Monoclinic Ba2TlNbO6 from first principles

This crystal was modelled from Ba2TlNbO6 (I4/m) by relaxing it anew from a structure of space group C2/m.

Method
Structure relaxed by HSE06 in the program VASP. Also run on that structure: revTPSS (VASP). Relaxed separately: r2SCAN (VASP) and the machine-learned potential MACE-MPA-0.

Computing times, on virtual CPUs of a shared AMD EPYC server
Method | k-points | One run
HSE06 (VASP) | 3×3×3 | 8.6 min on 16 CPUs
r2SCAN (VASP) | 5×5×5 | 4.5 min on 2 CPUs
revTPSS (VASP) | 5×5×5 | 4.7 min on 2 CPUs
mTASK (VASP) | 5×5×5 | 5.6 min on 1 CPU
r2SCANh (VASP) | 3×3×3 | 4.8 min on 16 CPUs
MACE-MPA-0 | n/a | under 1 s on 1 CPU
One run is the wall time to compute the 10-atom cell from scratch, at fixed geometry with those k-points, plus any analysis of its bands, orbitals and charges, which differs between methods. Semilocal runs correct the energies, forces and stresses of HSE06 (VASP) for a coarse k-mesh, and a single run's time leaves them out.

Spin-orbit coupling is left out of the properties listed below, though the crystal holds Tl. The HSE06 k-mesh is coarse, which can put its gap about 0.05 eV off.

Structure
The crystal is monoclinic (C2/m). Its primitive cell in extended XYZ format, in Å:
10
Lattice="5.1336 -2.9643 0.0029 5.1336 2.9643 0.0029 -3.4503 0 4.854" pbc="T T T"
O 1.954 0 1.089
O 4.863 0 3.77
O 4.361 -1.394 1.4
O 2.455 1.394 3.46
O 2.455 -1.394 3.46
O 4.361 1.394 1.4
Nb 3.408 0 2.43
Ba -0.017 0 3.635
Ba 6.834 0 1.225
Tl 0 0 0

Stability
At 0 K, MACE-MPA-0 finds a vibration that is very soft or unstable.

Properties
Band gap (eV): HSE06 gives 3.62, r2SCAN gives 2.53, revTPSS gives 2.38
Formation energy (eV/atom): HSE06 gives −2.467, r2SCAN gives −2.653, MACE-MPA-0 gives −2.456
Volume per atom (Å³): HSE06 gives 14.78, r2SCAN gives 14.97, MACE-MPA-0 gives 15.67
Bulk modulus (GPa): MACE-MPA-0 gives 115
Harmonic-mean electron mass (m_e): r2SCAN gives 0.330

In HSE06 the gap is indirect.